Crystal record: Ta10MoW (C2/m)

Ta10MoW was derived from Ta5Mo (P2/m) by replacing 50% of the Mo by W in an ordered pattern.

Method
r2SCAN: meta-GGA DFT, gave the structure
HSE06: hybrid DFT, relaxed for itself
PBEsol: plane-wave DFT, relaxed for itself
HSEsol+SOC: hybrid DFT, relaxed for itself

Computing times, on virtual CPUs of a shared AMD EPYC server
Method | k-points | One run
r2SCAN | 7×7×4 | 3.2 min on 1 CPU
PBEsol | 7×7×4 | 89 s on 1 CPU
r2SCAN+D3(BJ)-ATM+SOC | 7×7×4 | 2.6 min on 4 CPUs
HSE06 | 7×7×4 | 2.6 min on 8 CPUs
HSEsol+SOC | 7×7×4 | 11 min on 16 CPUs
One run is the wall time to compute the 12-atom cell from scratch, at fixed geometry with those k-points, plus any analysis of its bands, orbitals and charges, which differs between methods.

HSE06 tends to make a metal's bands too wide and its moments too large, so a GGA is often nearer to measurement. HSEsol+SOC tends to make a metal's bands too wide and its moments too large, so a GGA is often nearer to measurement. HSEsol is HSE06's screened hybrid on PBEsol in place of PBE. The density of states is a broadened average over interpolated bands, and can be 20% or more from the value at the Fermi level itself.

Structure
data_Ta10MoW
_symmetry_space_group_name_H-M 'C2/m'
_symmetry_Int_Tables_number 12
_cell_length_a 5.71
_cell_length_b 9.224
_cell_length_c 8.503
_cell_angle_alpha 90
_cell_angle_beta 109.38
_cell_angle_gamma 90
loop_
_atom_site_label
_atom_site_fract_x
_atom_site_fract_y
_atom_site_fract_z
W1 0 0.5 0.5
Mo1 0 0 0.5
Ta1 0.25 0.25 0
Ta2 0.2647 0.2512 0.3378
Ta3 0.4973 0 0.169
Ta4 0.0004 0 0.8291

Stability
At 0 K, r2SCAN finds no imaginary vibration at the zone centre.

Properties
Property | Method and value
Formation energy (eV/atom) | r2SCAN gives −0.029, HSE06 gives −0.039, PBEsol gives −0.030
Volume per atom (Å³) | r2SCAN gives 17.60, HSE06 gives 17.65, PBEsol gives 17.22, HSEsol+SOC gives 17.27
Bulk modulus (GPa) | PBEsol gives 220
Density of states within 0.4 eV of E_F (states/eV per atom) | r2SCAN gives 1.09, HSE06 gives 0.91, PBEsol gives 1.11, HSEsol+SOC gives 0.91
Shear modulus (GPa) | PBEsol gives 70
Debye temperature from elasticity (K) | PBEsol gives 266

It has no band gap in r2SCAN, and the states at the Fermi level are mainly Ta d. It has none in HSE06 or HSEsol+SOC either. The machine-learned potential PET-MAD-S 1.6 disagrees on the bulk modulus, giving 149 GPa.